Relaxed structures: HfZr5N5

In HfZr5N5, one Zr atom in 15 (site 3 of 3) was replaced by Nb, Mo or Sn. All runs used one cell of 33 atoms, in which the atoms and the lattice relaxed.

HfZr5N5 (P-1), relaxed in r2SCAN:
{"group": "P-1", "cell": {"a": 4.589, "b": 5.618, "c": 6.453, "alpha": 73.08, "beta": 90.0, "gamma": 65.91}, "sites": [["Hf", "1a", 0, 0, 0], ["N", "1d", 0.5, 0, 0], ["N", "2i", 0.1618, 0.6762, 0.3255], ["N", "2i", 0.1639, 0.6723, 0.8381], ["Zr", "1b", 0, 0, 0.5], ["Zr", "2i", 0.3252, 0.3496, 0.6668], ["Zr", "2i", 0.3298, 0.3404, 0.1621]]}

HfZr5N5 (P-1), relaxed in PBEsol:
{"group": "P-1", "cell": {"a": 4.55, "b": 5.576, "c": 6.413, "alpha": 73.05, "beta": 90.0, "gamma": 65.95}, "sites": [["Hf", "1a", 0, 0, 0], ["N", "1d", 0.5, 0, 0], ["N", "2i", 0.1628, 0.6741, 0.3281], ["N", "2i", 0.1641, 0.672, 0.8364], ["Zr", "1b", 0, 0, 0.5], ["Zr", "2i", 0.325, 0.3498, 0.668], ["Zr", "2i", 0.3291, 0.3416, 0.1603]]}

HfZr5N5 (P-1), relaxed in HSE06:
{"group": "P-1", "cell": {"a": 4.566, "b": 5.597, "c": 6.427, "alpha": 106.94, "beta": 90.01, "gamma": 114.04}, "sites": [["Hf", "1a", 0, 0, 0], ["N", "1d", 0.5, 0, 0], ["N", "2i", 0.1621, 0.3244, 0.3269], ["N", "2i", 0.1635, 0.3267, 0.8366], ["Zr", "1b", 0, 0, 0.5], ["Zr", "2i", 0.3249, 0.6498, 0.6676], ["Zr", "2i", 0.3285, 0.6573, 0.1605]]}

Nb substituting for Zr (site 3 of 3) in HfZr5N5 (P-1), 1 in 15, relaxed in r2SCAN:
33
Lattice="3.0689 -2.2908 6.1053 -2.0493 4.5774 6.0965 -5.1153 -6.8659 -0.0064" pbc="T T T"
Zr -2.069 -2.288 0.991
N -4.126 -6.864 1.981
Zr -4 -4.585 2.019
Zr -1.023 0.005 3.045
Zr -3.131 -6.867 4.047
N -3.038 -4.58 4.109
Zr -3.16 -2.289 4.081
N -3.032 -0.004 4.109
Zr -5.083 -4.564 5.118
N -0.041 -4.585 5.114
N -5.159 -2.29 5.1
Zr 0.026 -2.292 5.11
N -0.035 0.005 5.108
N -2.042 -6.869 6.105
Hf -2.047 -4.57 6.1
Hf -7.154 -2.285 6.086
N -2.061 -2.291 6.093
Hf -2.052 -0.013 6.102
N -2.047 2.29 6.096
N -4.056 -4.564 7.083
Nb -4.134 -2.289 7.094
N 1.057 -2.289 7.091
N -4.056 -0.013 7.089
Zr 0.999 -0.001 7.096
N -1.057 -4.581 8.097
Zr -0.977 -2.292 8.128
N -1.058 0.001 8.083
Zr -0.939 2.298 8.123
Zr -3.087 -4.55 9.126
Zr -3.074 -0.035 9.136
Zr -0.084 -0.004 10.166
N 0.03 2.29 10.215
Zr -2.012 -2.304 11.225

Nb substituting for Zr (site 3 of 3) in HfZr5N5 (P-1), 1 in 15, relaxed in PBEsol:
33
Lattice="3.0463 -2.2701 6.066 -2.0385 4.5379 6.0601 -5.0805 -6.8048 -0.0051" pbc="T T T"
Zr -2.058 -2.272 0.976
N -4.084 -6.804 1.979
Zr -3.972 -4.544 2.003
Zr -1.014 0.005 3.025
Zr -3.121 -6.805 4.036
N -3.023 -4.539 4.07
Zr -3.139 -2.27 4.062
N -3.017 -0.003 4.069
Zr -5.05 -4.525 5.094
N -0.038 -4.544 5.073
N -5.123 -2.266 5.062
Zr 0.022 -2.271 5.089
N -0.033 0.005 5.068
N -2.03 -6.807 6.065
Hf -2.035 -4.532 6.063
Hf -7.114 -2.265 6.052
N -2.058 -2.269 6.068
Hf -2.037 -0.008 6.064
N -2.036 2.27 6.06
Nb -4.121 -2.268 7.018
Zr 0.988 0.005 7.042
N -4.034 -4.512 7.052
N 1.043 -2.269 7.056
N -4.034 -0.024 7.055
N -1.051 0.002 8.049
N -1.048 -4.539 8.059
Zr -0.96 -2.269 8.07
Zr -0.933 2.278 8.069
Zr -3.063 -4.51 9.08
Zr -3.057 -0.031 9.085
Zr -0.091 -0.001 10.111
N 0.019 2.272 10.137
Zr -2 -2.28 11.162

Nb substituting for Zr (site 3 of 3) in HfZr5N5 (P-1), 1 in 15, relaxed in HSE06:
33
Lattice="3.0569 -2.2832 6.0739 -2.0411 4.5609 6.0645 -5.0942 -6.8412 -0.0061" pbc="T T T"
Zr -2.067 -2.279 0.98
N -4.11 -6.84 1.982
Zr -3.981 -4.568 2.004
Zr -1.018 0.006 3.03
Zr -3.121 -6.843 4.032
N -3.026 -4.565 4.077
Zr -3.15 -2.28 4.068
N -3.02 -0.004 4.078
N -0.04 -4.571 5.079
Zr -5.054 -4.546 5.101
N -5.141 -2.281 5.061
Zr 0.033 -2.285 5.089
N -0.035 0.006 5.072
N -2.033 -6.845 6.073
Hf -2.038 -4.554 6.069
Hf -7.125 -2.278 6.055
N -2.052 -2.282 6.063
Hf -2.043 -0.013 6.071
N -2.038 2.282 6.064
Nb -4.129 -2.281 7.046
N -4.037 -4.549 7.057
N 1.054 -2.281 7.064
N -4.039 -0.012 7.061
Zr 0.989 -0.001 7.052
N -1.051 -4.565 8.066
Zr -0.967 -2.284 8.08
N -1.052 0 8.051
Zr -0.932 2.289 8.075
Zr -3.075 -4.536 9.077
Zr -3.062 -0.036 9.087
Zr -0.087 -0.005 10.118
N 0.031 2.282 10.152
Zr -1.995 -2.298 11.175

Mo substituting for Zr (site 3 of 3) in HfZr5N5 (P-1), 1 in 15, relaxed in r2SCAN:
33
Lattice="3.0623 -2.2846 6.1017 -2.0423 4.569 6.0931 -5.1111 -6.8585 -0.007" pbc="T T T"
Zr -2.063 -2.277 0.991
N -4.143 -6.855 1.989
Zr -3.98 -4.593 2.01
Zr -1.036 0.006 3.047
Zr -3.122 -6.852 4.035
N -3.032 -4.576 4.102
Zr -3.171 -2.291 4.087
N -3.026 -0.008 4.109
Zr -5.075 -4.553 5.113
N -0.043 -4.581 5.114
N -5.144 -2.293 5.105
Zr 0.033 -2.287 5.104
N -0.034 0.005 5.103
N -2.043 -6.862 6.109
Hf -2.047 -4.558 6.09
Hf -7.128 -2.285 6.072
N -2.058 -2.289 6.081
Hf -2.052 -0.022 6.099
N -2.042 2.288 6.094
N -4.054 -4.559 7.072
N 1.054 -2.281 7.088
N -4.046 -0.01 7.087
Zr 0.999 -0.01 7.091
Mo -4.115 -2.281 7.159
N -1.059 -4.581 8.092
Zr -1.006 -2.294 8.121
N -1.054 0.002 8.074
Zr -0.926 2.309 8.107
Zr -3.1 -4.526 9.09
Zr -3.07 -0.056 9.12
Zr -0.083 -0.002 10.16
N 0.036 2.293 10.202
Zr -2.004 -2.312 11.217

Mo substituting for Zr (site 3 of 3) in HfZr5N5 (P-1), 1 in 15, relaxed in PBEsol:
33
Lattice="3.0423 -2.2646 6.0605 -2.0299 4.531 6.0531 -5.0765 -6.7987 -0.0078" pbc="T T T"
Zr -2.053 -2.264 0.978
N -4.094 -6.796 1.982
Zr -3.955 -4.549 1.994
Zr -1.02 0.006 3.024
Zr -3.11 -6.792 4.021
N -3.017 -4.534 4.063
Zr -3.142 -2.273 4.07
N -3.01 -0.007 4.067
N -5.116 -2.269 5.047
Zr -5.036 -4.514 5.09
N -0.037 -4.542 5.069
Zr 0.027 -2.266 5.08
N -0.028 0.007 5.061
Hf -7.091 -2.266 6.036
N -2.026 -6.802 6.064
Hf -2.029 -4.526 6.051
N -2.059 -2.267 6.06
Hf -2.03 -0.01 6.057
N -2.029 2.269 6.054
N -4.027 -4.499 7.041
Mo -4.123 -2.26 7.04
N 1.043 -2.262 7.049
Zr 0.992 -0.001 7.036
N -4.02 -0.03 7.05
N -1.044 0.002 8.037
N -1.047 -4.536 8.054
Zr -0.98 -2.27 8.055
Zr -0.922 2.286 8.053
Zr -3.071 -4.488 9.044
Zr -3.049 -0.051 9.066
Zr -0.086 0.001 10.099
N 0.028 2.274 10.122
Zr -1.986 -2.289 11.153

Mo substituting for Zr (site 3 of 3) in HfZr5N5 (P-1), 1 in 15, relaxed in HSE06:
33
Lattice="3.0501 -2.2742 6.0711 -2.0341 4.5511 6.0636 -5.0945 -6.833 -0.0072" pbc="T T T"
Zr -2.063 -2.265 0.979
N -4.139 -6.83 1.992
Zr -3.961 -4.577 1.996
Zr -1.037 0.007 3.034
Zr -3.119 -6.825 4.02
N -3.02 -4.561 4.072
Zr -3.164 -2.284 4.076
N -3.017 -0.007 4.08
N -0.044 -4.566 5.081
Zr -5.05 -4.534 5.096
N -5.13 -2.284 5.07
Zr 0.038 -2.279 5.084
N -0.035 0.006 5.068
Hf -7.101 -2.278 6.043
N -2.048 -2.28 6.048
N -2.038 -6.836 6.08
Hf -2.041 -4.539 6.059
Hf -2.045 -0.022 6.068
N -2.037 2.279 6.063
N -4.039 -4.546 7.045
Zr 0.988 -0.01 7.046
Mo -4.112 -2.272 7.117
N 1.051 -2.27 7.061
N -4.029 -0.003 7.063
N -1.048 0.002 8.042
N -1.056 -4.563 8.062
Zr -1 -2.287 8.077
Zr -0.917 2.303 8.06
Zr -3.094 -4.51 9.041
Zr -3.06 -0.056 9.074
Zr -0.089 0.002 10.115
N 0.04 2.287 10.143
Zr -1.987 -2.305 11.173

Sn substituting for Zr (site 3 of 3) in HfZr5N5 (P-1), 1 in 15, relaxed in r2SCAN:
33
Lattice="3.0488 -2.3111 6.1015 -2.0656 4.6224 6.1093 -5.1162 -6.9348 0.008" pbc="T T T"
Zr -2.082 -2.283 0.997
N -4.183 -6.929 1.98
Zr -4.045 -4.598 2.049
Zr -1.058 -0.004 3.068
Zr -3.165 -6.941 4.056
N -3.059 -4.617 4.109
Zr -3.191 -2.319 4.088
N -3.062 -0.003 4.112
Zr -5.115 -4.621 5.102
N -0.047 -4.611 5.11
Zr 0.031 -2.31 5.09
N -0.047 -0.011 5.116
N -5.073 -2.311 5.311
N -2.066 -2.314 6.047
N -2.077 -6.936 6.111
Hf -2.067 -4.659 6.069
Hf -7.17 -2.308 6.109
Hf -2.068 0.033 6.082
N -2.072 2.313 6.103
N -4.091 -4.675 7.055
N 1.032 -2.311 7.098
Zr 0.967 -0.032 7.091
N -4.097 0.054 7.054
Sn -3.991 -2.311 7.397
N -1.087 -4.622 8.074
Zr -0.986 -2.324 8.13
N -1.082 -0.004 8.08
Zr -0.986 2.298 8.137
Zr -3.118 -4.63 9.13
Zr -3.105 0.006 9.14
Zr -0.109 0.011 10.167
N -0.004 2.306 10.203
Zr -2.068 -2.314 11.207

Sn substituting for Zr (site 3 of 3) in HfZr5N5 (P-1), 1 in 15, relaxed in PBEsol:
33
Lattice="3.0287 -2.2926 6.0615 -2.056 4.5818 6.0698 -5.0841 -6.8739 0.0108" pbc="T T T"
Zr -2.074 -2.261 0.977
N -4.146 -6.869 1.98
Zr -4.013 -4.56 2.025
Zr -1.034 -4.564 3.014
Zr -1.055 -0.005 3.048
Zr -3.162 -6.878 4.047
N -3.046 -4.577 4.071
Zr -3.179 -2.298 4.071
N -3.052 -0.004 4.073
Zr -5.082 -4.583 5.088
N -0.045 -4.573 5.064
Zr 0.031 -2.29 5.069
N -0.048 -0.01 5.074
N -5.064 -2.291 5.228
Hf -2.052 -4.616 6.034
N -2.054 -2.295 6.013
Hf -2.054 0.031 6.042
N -2.066 -6.879 6.068
Hf -7.128 -2.29 6.072
N -2.063 2.295 6.063
N -4.076 -4.629 7.023
N -4.084 0.049 7.016
Zr 0.957 -0.035 7.035
N 1.024 -2.293 7.06
Sn -3.945 -2.291 7.382
N -1.076 -4.585 8.043
N -1.074 -0.004 8.045
Zr -0.966 -2.305 8.067
Zr -0.979 2.279 8.074
Zr -3.1 -4.603 9.076
Zr -0.121 0.006 10.108
N -0.012 2.285 10.124
Zr -2.056 -2.295 11.147

Sn substituting for Zr (site 3 of 3) in HfZr5N5 (P-1), 1 in 15, relaxed in HSE06:
33
Lattice="3.0385 -2.3058 6.0681 -2.0543 4.6128 6.0741 -5.0942 -6.9196 0.0053" pbc="T T T"
Zr -2.081 -2.273 0.984
N -4.168 -6.911 1.976
Zr -4.021 -4.586 2.03
Zr -1.058 -0.005 3.051
Zr -3.147 -6.927 4.028
N -3.045 -4.606 4.073
Zr -3.18 -2.315 4.073
N -3.048 -0.002 4.076
Zr -5.082 -4.615 5.08
N -0.043 -4.599 5.071
Zr 0.042 -2.304 5.068
N -0.044 -0.012 5.074
N -5.047 -2.306 5.278
Hf -2.056 -4.65 6.033
N -2.055 -2.309 6.008
Hf -2.06 0.033 6.049
N -2.068 -6.922 6.075
Hf -7.137 -2.302 6.072
N -2.062 2.311 6.065
N -4.07 -4.671 7.019
Zr 0.956 -0.037 7.041
N -4.078 0.058 7.023
N 1.033 -2.306 7.069
Sn -3.969 -2.305 7.355
N -1.077 -4.613 8.043
N -1.071 -0.002 8.045
Zr -0.984 -2.319 8.079
Zr -0.97 2.292 8.083
Zr -3.107 -4.616 9.067
Zr -3.09 0.007 9.083
Zr -0.106 0.014 10.114
N 0 2.299 10.137
Zr -2.044 -2.305 11.155
